Relaxed structures: Na5HF4

In Na5HF4, a fraction x of the F atoms was replaced by Cl. Every composition used one cell of 10 atoms with 4 of these sites, and the atoms and the lattice relaxed.

Na5HClF3 (Cm), relaxed in PBEsol (GPAW):
{"group": "Cm", "cell": {"a": 11.231, "b": 3.427, "c": 8.699, "beta": 117.79}, "sites": [["Cl", "2a", 0.2987, 0.5, 0.7007], ["F", "2a", 0.1124, 0.5, 0.9337], ["F", "2a", 0.198, 0, 0.2904], ["F", "2a", 0.4017, 0, 0.1075], ["H", "2a", 0.4885, 0.5, 0.4715], ["Na", "2a", 0.0095, 0, 0.021], ["Na", "2a", 0.0931, 0.5, 0.3739], ["Na", "2a", 0.1977, 0, 0.8449], ["Na", "2a", 0.3001, 0.5, 0.1984], ["Na", "2a", 0.4003, 0, 0.5581]]}

Na5HCl2F2 (C2/m), unstable to distortion according to a learned potential, relaxed in PBEsol (GPAW):
{"group": "C2/m", "cell": {"a": 11.956, "b": 3.566, "c": 8.881, "beta": 118.81}, "sites": [["Cl", "4i", 0.2039, 0, 0.2974], ["F", "4i", 0.1028, 0.5, 0.901], ["H", "2c", 0, 0, 0.5], ["Na", "2a", 0, 0, 0], ["Na", "4i", 0.0755, 0.5, 0.3911], ["Na", "4i", 0.1922, 0, 0.8266]]}

Na5HCl3F (Cm), relaxed in PBEsol (GPAW):
{"group": "Cm", "cell": {"a": 12.492, "b": 3.698, "c": 9.215, "beta": 118.47}, "sites": [["Cl", "2a", 0.099, 0.5, 0.9032], ["Cl", "2a", 0.1977, 0, 0.2979], ["Cl", "2a", 0.3, 0.5, 0.698], ["F", "2a", 0.3983, 0, 0.1019], ["H", "2a", 0.486, 0.5, 0.467], ["Na", "2a", 0.0795, 0.5, 0.3933], ["Na", "2a", 0.2233, 0, 0.8364], ["Na", "2a", 0.3178, 0.5, 0.2014], ["Na", "2a", 0.4113, 0, 0.5847], ["Na", "2a", 0.4871, 0.5, 0.0162]]}

Na5HCl4 (C2/m), relaxed in PBEsol (GPAW):
{"group": "C2/m", "cell": {"a": 12.872, "b": 3.874, "c": 9.516, "beta": 119.47}, "sites": [["Cl", "4i", 0.1014, 0.5, 0.8974], ["Cl", "4i", 0.1986, 0, 0.305], ["H", "2c", 0, 0, 0.5], ["Na", "2a", 0, 0, 0], ["Na", "4i", 0.0907, 0.5, 0.4092], ["Na", "4i", 0.1937, 0, 0.7854]]}
